Relaxed structures: Pd2Si

One point defect at a time was put into Pd2Si: Si vacancy (site 1 of 2); Pd-on-Si antisite (site 1 of 2); Si vacancy (site 2 of 2). The perfect cell has 27 atoms. Its lattice was held, and the atoms relaxed.

A neutral Si vacancy (site 1 of 2) in Pd2Si (P31m), 27-atom cell, relaxed in PBEsol (VASP):
{"group": "R3", "cell": {"a": 11.208, "c": 10.335}, "sites": [["Pd", "9b", 0.0673, 0.8586, 0.1738], ["Pd", "9b", 0.0714, 0.8498, 0.8242], ["Pd", "9b", 0.0721, 0.8625, 0.502], ["Pd", "9b", 0.1748, 0.4228, 0.0054], ["Pd", "9b", 0.1754, 0.4251, 0.3332], ["Pd", "9b", 0.1812, 0.4411, 0.6612], ["Si", "3a", 0, 0, 0.3267], ["Si", "3a", 0, 0, 0.68], ["Si", "9b", 0.0067, 0.335, 0.8331], ["Si", "9b", 0.0073, 0.6674, 0.6648]]}

A neutral Pd-on-Si antisite (site 1 of 2) in Pd2Si (P31m), 27-atom cell, relaxed in PBEsol (VASP):
{"group": "R3", "cell": {"a": 11.208, "c": 10.335}, "sites": [["Pd", "3a", 0, 0, 0.0285], ["Pd", "9b", 0.0618, 0.8761, 0.5037], ["Pd", "9b", 0.071, 0.8592, 0.8396], ["Pd", "9b", 0.0744, 0.8364, 0.1648], ["Pd", "9b", 0.1608, 0.4086, 0.6641], ["Pd", "9b", 0.1779, 0.4232, 0.3482], ["Pd", "9b", 0.1805, 0.4348, 0.9887], ["Si", "3a", 0, 0, 0.2583], ["Si", "3a", 0, 0, 0.692], ["Si", "9b", 0.002, 0.6614, 0.331], ["Si", "9b", 0.0165, 0.3433, 0.167]]}

A neutral Si vacancy (site 2 of 2) in Pd2Si (P31m), 27-atom cell, relaxed in PBEsol (VASP):
{"group": "R3m", "cell": {"a": 11.208, "c": 10.335}, "sites": [["Pd", "9b", 0.0542, 0.5271, 0.8278], ["Pd", "9b", 0.0734, 0.5367, 0.1644], ["Pd", "9b", 0.0782, 0.5391, 0.5082], ["Pd", "9b", 0.1693, 0.0846, 0.3136], ["Pd", "9b", 0.1726, 0.0863, 0.6695], ["Pd", "9b", 0.1786, 0.0893, 0.0162], ["Si", "3a", 0, 0, 0.4899], ["Si", "3a", 0, 0, 0.8491], ["Si", "18c", 0.0016, 0.3345, 0.9992]]}
